Relaxed structures: RbNa4I5

Films of RbNa4I5 with (010) faces were cut to different thicknesses. Each has the bulk's composition, and bare surfaces. Indices refer to the conventional cell of the ordered crystal (C2/m). The in-plane lattice was held at the bulk's, and all atoms relaxed.

RbNa4I5 (C2/m), relaxed in PBEsol:
{"group": "C2/m", "cell": {"a": 15.443, "b": 4.63, "c": 11.507, "beta": 119.52}, "sites": [["I", "2c", 0, 0, 0.5], ["I", "4i", 0.1125, 0.5, 0.8849], ["I", "4i", 0.2074, 0, 0.3191], ["Na", "4i", 0.0941, 0.5, 0.3992], ["Na", "4i", 0.202, 0, 0.7885], ["Rb", "2a", 0, 0, 0]]}

The (010) surface of RbNa4I5 (C2/m), 4.6 Å film, relaxed in HSE06:
20
Lattice="14.2337 -0.0361 0 -3.2901 11.2452 0 0 0 15.3154" pbc="T T F"
Rb 5.472 5.605 5.86
I 8.994 4.304 6.164
I 1.95 6.905 6.164
I 7.117 -0.018 6.408
I 0.744 2.115 6.715
I 10.2 9.094 6.715
Na 11.916 3.231 7.139
Na -0.972 7.978 7.139
Na 3.933 0.967 7.217
Na 7.011 10.242 7.217
Na 1.539 4.637 8.098
Na 9.405 6.572 8.098
Na 7.79 2.337 8.176
Na 3.154 8.872 8.176
I 4.728 3.489 8.6
I 6.216 7.72 8.6
I -1.645 5.623 8.907
I 10.712 1.265 9.151
I 0.232 9.945 9.151
Rb 0 0 9.456

The (010) surface of RbNa4I5 (C2/m), 4.6 Å film, relaxed in PBEsol:
20
Lattice="13.9918 0.0005 0 -3.2057 11.0512 0 0 0 15.3154" pbc="T T F"
Rb 5.393 5.526 5.877
I 8.839 4.252 6.167
I 1.947 6.8 6.167
I 6.996 0 6.418
I 0.752 2.055 6.715
I 10.034 8.996 6.715
Na 11.731 3.197 7.104
Na -0.945 7.854 7.104
Na 3.869 0.959 7.187
Na 6.917 10.093 7.187
Na 1.524 4.567 8.128
Na 9.262 6.485 8.128
Na 7.654 2.329 8.212
Na 3.132 8.723 8.212
I 4.641 3.471 8.601
I 6.145 7.581 8.601
I -1.603 5.526 8.898
I 10.546 1.275 9.148
I 0.241 9.777 9.148
Rb 0 0 9.439

The (010) surface of RbNa4I5 (C2/m), 4.6 Å film, relaxed in r2SCAN:
20
Lattice="14.1576 -0.0184 0 -3.2586 11.1928 0 0 0 15.3154" pbc="T T F"
Rb 5.449 5.587 5.841
I 8.947 4.297 6.169
I 1.952 6.877 6.169
I 7.079 -0.009 6.416
I 0.753 2.102 6.708
I 10.146 9.073 6.708
Na 11.862 3.226 7.112
Na -0.963 7.949 7.112
Na 3.907 0.968 7.188
Na 6.992 10.207 7.188
Na 1.542 4.619 8.128
Na 9.357 6.555 8.128
Na 7.745 2.343 8.203
Na 3.154 8.831 8.203
I 4.697 3.485 8.607
I 6.202 7.689 8.607
I -1.629 5.596 8.9
I 10.66 1.272 9.147
I 0.239 9.903 9.147
Rb 0 0 9.474

The (010) surface of RbNa4I5 (C2/m), 6.9 Å film, relaxed in HSE06:
30
Lattice="14.2337 -0.0361 0 -3.2901 11.2452 0 0 0 17.6309" pbc="T T F"
Rb 5.472 5.605 6.103
I 0.939 2.492 6.414
I 10.005 8.717 6.414
I 8.938 4.3 6.512
I 2.006 6.909 6.512
I 7.117 -0.018 6.567
Na 11.971 3.353 6.745
Na -1.028 7.856 6.745
Na 4.026 1.081 6.838
Na 6.918 10.128 6.838
Rb 0 0 8.815
I 10.955 1.158 8.815
Na 7.901 2.246 8.815
I 4.743 3.339 8.815
Na 1.544 4.649 8.815
I -1.645 5.623 8.815
Na 9.4 6.56 8.815
I 6.201 7.87 8.815
Na 3.042 8.963 8.815
I -0.012 10.051 8.815
Na 4.026 1.081 10.793
Na 6.918 10.128 10.793
Na 11.971 3.353 10.886
Na -1.028 7.856 10.886
I 7.117 -0.018 11.064
I 8.938 4.3 11.119
I 2.006 6.909 11.119
I 0.939 2.492 11.217
I 10.005 8.717 11.217
Rb 5.472 5.605 11.528

The (010) surface of RbNa4I5 (C2/m), 6.9 Å film, relaxed in PBEsol:
30
Lattice="13.9918 0.0005 0 -3.2057 11.0512 0 0 0 17.6309" pbc="T T F"
Rb 5.393 5.526 6.126
I 0.954 2.449 6.442
I 9.832 8.603 6.442
I 8.786 4.256 6.528
I 2 6.796 6.528
I 6.996 0 6.596
Na 11.799 3.318 6.744
Na -1.012 7.734 6.744
Na 3.948 1.081 6.844
Na 6.839 9.971 6.844
Rb 0 0 8.815
I 10.761 1.183 8.815
Na 7.751 2.24 8.815
I 4.668 3.332 8.815
Na 1.55 4.585 8.815
I -1.603 5.526 8.815
Na 9.236 6.467 8.815
I 6.118 7.72 8.815
Na 3.035 8.812 8.815
I 0.025 9.869 8.815
Na 3.948 1.081 10.787
Na 6.839 9.971 10.787
Na 11.799 3.318 10.886
Na -1.012 7.734 10.886
I 6.996 0 11.035
I 8.786 4.256 11.102
I 2 6.796 11.102
I 0.954 2.449 11.188
I 9.832 8.603 11.188
Rb 5.393 5.526 11.505

The (010) surface of RbNa4I5 (C2/m), 6.9 Å film, relaxed in r2SCAN:
30
Lattice="14.1576 -0.0184 0 -3.2586 11.1928 0 0 0 17.6309" pbc="T T F"
Rb 5.449 5.587 6.075
I 0.947 2.478 6.417
I 9.952 8.697 6.417
I 8.886 4.295 6.515
I 2.013 6.88 6.515
I 7.079 -0.009 6.572
Na 11.917 3.346 6.745
Na -1.018 7.828 6.745
Na 3.999 1.091 6.834
Na 6.9 10.083 6.834
Rb 0 0 8.815
I 10.89 1.168 8.815
Na 7.849 2.251 8.815
I 4.723 3.352 8.815
Na 1.559 4.633 8.815
I -1.629 5.596 8.815
Na 9.34 6.542 8.815
I 6.176 7.823 8.815
Na 3.05 8.924 8.815
I 0.009 10.006 8.815
Na 3.999 1.091 10.796
Na 6.9 10.083 10.796
Na 11.917 3.346 10.886
Na -1.018 7.828 10.886
I 7.079 -0.009 11.059
I 8.886 4.295 11.115
I 2.013 6.88 11.115
I 0.947 2.478 11.214
I 9.952 8.697 11.214
Rb 5.449 5.587 11.556

The (010) surface of RbNa4I5 (C2/m), 9.3 Å film, relaxed in HSE06:
40
Lattice="14.2337 -0.0361 0 -3.2901 11.2452 0 0 0 19.9463" pbc="T T F"
Rb 5.472 5.605 6.131
I 0.791 2.508 6.319
I 10.153 8.701 6.319
I 7.117 -0.018 6.377
I 8.931 4.33 6.466
I 2.013 6.879 6.466
Na 4.012 0.946 6.842
Na 6.931 10.263 6.842
Na 11.946 3.387 6.934
Na -1.002 7.822 6.934
Na 7.858 2.202 8.499
Na 3.085 9.007 8.499
Na 1.501 4.57 8.556
Na 9.443 6.639 8.556
Rb 0 0 8.662
I 4.66 3.217 8.711
I 6.284 7.992 8.711
I 10.915 1.172 8.894
I 0.029 10.038 8.894
I -1.645 5.623 9.008
I 7.117 -0.018 10.939
I 8.79 4.397 11.052
I 2.153 6.812 11.052
I 0.812 2.388 11.235
I 10.132 8.821 11.235
Rb 5.472 5.605 11.284
Na 3.971 1.035 11.391
Na 11.847 3.366 11.447
Na -0.904 7.843 11.447
Na 6.972 10.174 11.391
Na 7.759 2.181 13.012
Na 3.184 9.028 13.012
Na 1.459 4.659 13.104
Na 9.484 6.55 13.104
I 10.775 1.239 13.481
I 0.169 9.971 13.481
I 4.681 3.097 13.627
I -1.645 5.623 13.57
I 6.263 8.113 13.627
Rb 0 0 13.816

The (010) surface of RbNa4I5 (C2/m), 9.3 Å film, relaxed in PBEsol:
40
Lattice="13.9918 0.0005 0 -3.2057 11.0512 0 0 0 19.9463" pbc="T T F"
Rb 5.393 5.526 6.218
I 6.996 0 6.427
I 0.858 2.439 6.359
I 9.928 8.612 6.359
I 8.79 4.301 6.513
I 1.996 6.751 6.513
Na 3.891 0.953 6.846
Na 6.896 10.098 6.846
Na 11.777 3.355 6.951
Na -0.991 7.697 6.951
Na 7.717 2.196 8.541
Na 3.069 8.856 8.541
Na 1.506 4.485 8.628
Na 9.28 6.567 8.628
Rb 0 0 8.68
I 4.586 3.169 8.767
I 6.2 7.883 8.767
I 10.734 1.193 8.929
I 0.053 9.859 8.929
I -1.603 5.526 9.031
I 6.996 0 10.915
I 8.651 4.334 11.017
I 2.135 6.718 11.017
I 0.807 2.357 11.18
I 9.979 8.695 11.18
Na 3.887 1.041 11.318
Rb 5.393 5.526 11.266
Na 6.899 10.011 11.318
Na 11.668 3.33 11.405
Na -0.882 7.722 11.405
Na 7.607 2.171 12.995
Na 3.179 8.88 12.995
Na 1.503 4.573 13.1
Na 9.284 6.479 13.1
I 10.594 1.225 13.433
I 0.192 9.827 13.433
I -1.603 5.526 13.519
I 4.535 3.086 13.587
I 6.251 7.965 13.587
Rb 0 0 13.728

The (010) surface of RbNa4I5 (C2/m), 9.3 Å film, relaxed in r2SCAN:
40
Lattice="14.1576 -0.0184 0 -3.2586 11.1928 0 0 0 19.9463" pbc="T T F"
Rb 5.449 5.587 6.126
I 0.834 2.48 6.328
I 10.065 8.694 6.328
I 7.079 -0.009 6.405
I 8.887 4.33 6.489
I 2.012 6.844 6.489
Na 3.955 0.958 6.828
Na 6.944 10.216 6.828
Na 11.896 3.381 6.93
Na -0.997 7.794 6.93
Na 7.812 2.208 8.537
Na 3.087 8.966 8.537
Na 1.513 4.542 8.602
Na 9.386 6.632 8.602
Rb 0 0 8.677
I 4.638 3.204 8.736
I 6.261 7.97 8.736
I 10.86 1.184 8.907
I 0.039 9.99 8.907
I -1.629 5.596 9.004
I 7.079 -0.009 10.942
I 8.747 4.385 11.039
I 2.152 6.79 11.039
I 0.811 2.383 11.211
I 10.088 8.792 11.211
Na 3.937 1.045 11.344
Rb 5.449 5.587 11.269
Na 6.962 10.129 11.344
Na 11.795 3.361 11.41
Na -0.896 7.814 11.41
Na 7.711 2.188 13.017
Na 3.188 8.986 13.017
Na 1.494 4.629 13.118
Na 9.405 6.546 13.118
I 10.72 1.239 13.458
I -1.629 5.596 13.541
I 0.179 9.936 13.458
I 4.616 3.107 13.618
I 6.283 8.067 13.618
Rb 0 0 13.82
